Relaxed structures: Cu2MnSnS4

Biaxial strain was applied to Cu2MnSnS4 in the (001) plane. Positive strain is tensile. The atoms and the rest of the lattice relaxed, so that the only stress is the imposed one.

Cu2MnSnS4 (I-42m), -0.75% biaxial strain in the (001) plane, spin-polarized, relaxed in PBEsol:
{"group": "I-42m", "cell": {"a": 5.375, "c": 10.786}, "sites": [["Cu", "4d", 0, 0.5, 0.25], ["Mn", "2a", 0, 0, 0], ["S", "8i", 0.2403, 0.2403, 0.8645], ["Sn", "2b", 0, 0, 0.5]]}

Cu2MnSnS4 (I-42m), +0.75% biaxial strain in the (001) plane, spin-polarized, relaxed in PBEsol:
{"group": "I-42m", "cell": {"a": 5.456, "c": 10.571}, "sites": [["Cu", "4d", 0, 0.5, 0.25], ["Mn", "2a", 0, 0, 0], ["S", "8i", 0.241, 0.241, 0.8642], ["Sn", "2b", 0, 0, 0.5]]}

Cu2MnSnS4 (I-42m), +1.5% biaxial strain in the (001) plane, spin-polarized, relaxed in PBEsol:
{"group": "I-42m", "cell": {"a": 5.496, "c": 10.464}, "sites": [["Cu", "4d", 0, 0.5, 0.25], ["Mn", "2a", 0, 0, 0], ["S", "8i", 0.2413, 0.2413, 0.864], ["Sn", "2b", 0, 0, 0.5]]}

Cu2MnSnS4 (I-42m), +1.5% biaxial strain in the (001) plane, other dimensions held, spin-polarized, relaxed in PBEsol:
{"group": "I-42m", "cell": {"a": 5.496, "c": 10.678}, "sites": [["Cu", "4d", 0, 0.5, 0.25], ["Mn", "2a", 0, 0, 0], ["S", "8i", 0.242, 0.242, 0.8644], ["Sn", "2b", 0, 0, 0.5]]}
